Relaxed structures: Mg6IrRh2

In Mg6IrRh2, every Rh atom was replaced by Cu, Pd or Ag. Each began in the structure of Mg6IrRh2, and the atoms and the lattice relaxed within its symmetry.

Mg6IrRh2 (P-3m1), relaxed in PBEsol (our DFT code):
{"group": "P-3m1", "cell": {"a": 4.481, "c": 8.478}, "sites": [["Ir", "1a", 0, 0, 0], ["Mg", "2c", 0, 0, 0.2985], ["Mg", "2d", "1/3", "2/3", 0.0899], ["Mg", "2d", "1/3", "2/3", 0.435], ["Rh", "2d", "1/3", "2/3", 0.7608]]}

Mg6IrRh2 (P-3m1), relaxed in BEEF-vdW (VASP):
{"group": "P-3m1", "cell": {"a": 4.549, "c": 8.613}, "sites": [["Ir", "1a", 0, 0, 0], ["Mg", "2c", 0, 0, 0.2992], ["Mg", "2d", "1/3", "2/3", 0.0897], ["Mg", "2d", "1/3", "2/3", 0.4353], ["Rh", "2d", "1/3", "2/3", 0.7593]]}

Mg6IrRh2 (P-3m1), relaxed in AM05 (VASP):
{"group": "P-3m1", "cell": {"a": 4.488, "c": 8.472}, "sites": [["Ir", "1a", 0, 0, 0], ["Mg", "2c", 0, 0, 0.2993], ["Mg", "2d", "1/3", "2/3", 0.0905], ["Mg", "2d", "1/3", "2/3", 0.4354], ["Rh", "2d", "1/3", "2/3", 0.7623]]}

Mg6IrRh2 (P-3m1), relaxed in LAK (VASP):
{"group": "P-3m1", "cell": {"a": 4.521, "c": 8.561}, "sites": [["Ir", "1a", 0, 0, 0], ["Mg", "2c", 0, 0, 0.2989], ["Mg", "2d", "1/3", "2/3", 0.0901], ["Mg", "2d", "1/3", "2/3", 0.4353], ["Rh", "2d", "1/3", "2/3", 0.7591]]}

Mg6IrRh2 (P-3m1), relaxed in HSE06 (our DFT code):
{"group": "P-3m1", "cell": {"a": 4.48, "c": 8.545}, "sites": [["Ir", "1a", 0, 0, 0], ["Mg", "2c", 0, 0, 0.2958], ["Mg", "2d", "1/3", "2/3", 0.0887], ["Mg", "2d", "1/3", "2/3", 0.4349], ["Rh", "2d", "1/3", "2/3", 0.7598]]}

Mg6IrCu2 (P-3m1), relaxed in PBEsol (our DFT code):
{"group": "P-3m1", "cell": {"a": 4.544, "c": 8.516}, "sites": [["Cu", "2d", "1/3", "2/3", 0.7759], ["Ir", "1a", 0, 0, 0], ["Mg", "2c", 0, 0, 0.3027], ["Mg", "2d", "1/3", "2/3", 0.0902], ["Mg", "2d", "1/3", "2/3", 0.4496]]}

Mg6IrCu2 (P-3m1), relaxed in AM05 (VASP):
{"group": "P-3m1", "cell": {"a": 4.551, "c": 8.531}, "sites": [["Cu", "2d", "1/3", "2/3", 0.7783], ["Ir", "1a", 0, 0, 0], ["Mg", "2c", 0, 0, 0.3032], ["Mg", "2d", "1/3", "2/3", 0.0912], ["Mg", "2d", "1/3", "2/3", 0.4498]]}

Mg6IrCu2 (P-3m1), relaxed in LAK (VASP):
{"group": "P-3m1", "cell": {"a": 4.578, "c": 8.558}, "sites": [["Cu", "2d", "1/3", "2/3", 0.774], ["Ir", "1a", 0, 0, 0], ["Mg", "2c", 0, 0, 0.304], ["Mg", "2d", "1/3", "2/3", 0.09], ["Mg", "2d", "1/3", "2/3", 0.4478]]}

Mg6IrCu2 (P-3m1), relaxed in HSE06 (our DFT code):
{"group": "P-3m1", "cell": {"a": 4.579, "c": 8.619}, "sites": [["Cu", "2d", "1/3", "2/3", 0.7779], ["Ir", "1a", 0, 0, 0], ["Mg", "2c", 0, 0, 0.3005], ["Mg", "2d", "1/3", "2/3", 0.0887], ["Mg", "2d", "1/3", "2/3", 0.4509]]}

Mg6IrPd2 (P-3m1), relaxed in AM05 (VASP):
{"group": "P-3m1", "cell": {"a": 4.548, "c": 8.545}, "sites": [["Ir", "1a", 0, 0, 0], ["Mg", "2c", 0, 0, 0.2998], ["Mg", "2d", "1/3", "2/3", 0.0864], ["Mg", "2d", "1/3", "2/3", 0.4377], ["Pd", "2d", "1/3", "2/3", 0.7625]]}

Mg6IrPd2 (P-3m1), relaxed in LAK (VASP):
{"group": "P-3m1", "cell": {"a": 4.59, "c": 8.647}, "sites": [["Ir", "1a", 0, 0, 0], ["Mg", "2c", 0, 0, 0.2991], ["Mg", "2d", "1/3", "2/3", 0.085], ["Mg", "2d", "1/3", "2/3", 0.4368], ["Pd", "2d", "1/3", "2/3", 0.7583]]}

Mg6IrPd2 (P-3m1), relaxed in HSE06 (our DFT code):
{"group": "P-3m1", "cell": {"a": 4.561, "c": 8.626}, "sites": [["Ir", "1a", 0, 0, 0], ["Mg", "2c", 0, 0, 0.2955], ["Mg", "2d", "1/3", "2/3", 0.0833], ["Mg", "2d", "1/3", "2/3", 0.437], ["Pd", "2d", "1/3", "2/3", 0.7589]]}

Mg6IrAg2 (P-3m1), relaxed in PBEsol (our DFT code):
{"group": "P-3m1", "cell": {"a": 4.645, "c": 8.712}, "sites": [["Ag", "2d", "1/3", "2/3", 0.7693], ["Ir", "1a", 0, 0, 0], ["Mg", "2c", 0, 0, 0.3007], ["Mg", "2d", "1/3", "2/3", 0.086], ["Mg", "2d", "1/3", "2/3", 0.4436]]}

Mg6IrAg2 (P-3m1), relaxed in BEEF-vdW (VASP):
{"group": "P-3m1", "cell": {"a": 4.725, "c": 8.864}, "sites": [["Ag", "2d", "1/3", "2/3", 0.7692], ["Ir", "1a", 0, 0, 0], ["Mg", "2c", 0, 0, 0.3026], ["Mg", "2d", "1/3", "2/3", 0.0867], ["Mg", "2d", "1/3", "2/3", 0.4442]]}

Mg6IrAg2 (P-3m1), relaxed in AM05 (VASP):
{"group": "P-3m1", "cell": {"a": 4.649, "c": 8.714}, "sites": [["Ag", "2d", "1/3", "2/3", 0.772], ["Ir", "1a", 0, 0, 0], ["Mg", "2c", 0, 0, 0.3019], ["Mg", "2d", "1/3", "2/3", 0.0874], ["Mg", "2d", "1/3", "2/3", 0.4444]]}

Mg6IrAg2 (P-3m1), relaxed in LAK (VASP):
{"group": "P-3m1", "cell": {"a": 4.704, "c": 8.813}, "sites": [["Ag", "2d", "1/3", "2/3", 0.7686], ["Ir", "1a", 0, 0, 0], ["Mg", "2c", 0, 0, 0.3022], ["Mg", "2d", "1/3", "2/3", 0.0859], ["Mg", "2d", "1/3", "2/3", 0.4433]]}

Mg6IrAg2 (P-3m1), relaxed in HSE06 (our DFT code):
{"group": "P-3m1", "cell": {"a": 4.679, "c": 8.803}, "sites": [["Ag", "2d", "1/3", "2/3", 0.77], ["Ir", "1a", 0, 0, 0], ["Mg", "2c", 0, 0, 0.2981], ["Mg", "2d", "1/3", "2/3", 0.0843], ["Mg", "2d", "1/3", "2/3", 0.4444]]}

Mg6IrAg2 (P-3m1), held on the lattice of Mg6IrRh2, relaxed in r2SCAN (our DFT code):
{"group": "P-3m1", "cell": {"a": 4.491, "c": 8.505}, "sites": [["Ag", "2d", "1/3", "2/3", 0.7716], ["Ir", "1a", 0, 0, 0], ["Mg", "2c", 0, 0, 0.3078], ["Mg", "2d", "1/3", "2/3", 0.0906], ["Mg", "2d", "1/3", "2/3", 0.4445]]}

Mg6IrAg2 (P-3m1), held on the lattice of Mg6IrRh2, relaxed in PBEsol (our DFT code):
{"group": "P-3m1", "cell": {"a": 4.481, "c": 8.478}, "sites": [["Ag", "2d", "1/3", "2/3", 0.7726], ["Ir", "1a", 0, 0, 0], ["Mg", "2c", 0, 0, 0.3082], ["Mg", "2d", "1/3", "2/3", 0.0912], ["Mg", "2d", "1/3", "2/3", 0.4447]]}

Mg6IrAg2 (P-3m1), held on the lattice of Mg6IrRh2, relaxed in AM05 (VASP):
{"group": "P-3m1", "cell": {"a": 4.488, "c": 8.472}, "sites": [["Ag", "2d", "1/3", "2/3", 0.7742], ["Ir", "1a", 0, 0, 0], ["Mg", "2c", 0, 0, 0.3089], ["Mg", "2d", "1/3", "2/3", 0.092], ["Mg", "2d", "1/3", "2/3", 0.4451]]}

Mg6IrAg2 (P-3m1), held on the lattice of Mg6IrRh2, relaxed in LAK (VASP):
{"group": "P-3m1", "cell": {"a": 4.521, "c": 8.561}, "sites": [["Ag", "2d", "1/3", "2/3", 0.7718], ["Ir", "1a", 0, 0, 0], ["Mg", "2c", 0, 0, 0.3096], ["Mg", "2d", "1/3", "2/3", 0.0908], ["Mg", "2d", "1/3", "2/3", 0.4445]]}

Mg6IrAg2 (P-3m1), held on the lattice of Mg6IrRh2, relaxed in HSE06 (our DFT code):
{"group": "P-3m1", "cell": {"a": 4.48, "c": 8.544}, "sites": [["Ag", "2d", "1/3", "2/3", 0.7741], ["Ir", "1a", 0, 0, 0], ["Mg", "2c", 0, 0, 0.3073], ["Mg", "2d", "1/3", "2/3", 0.0905], ["Mg", "2d", "1/3", "2/3", 0.4459]]}
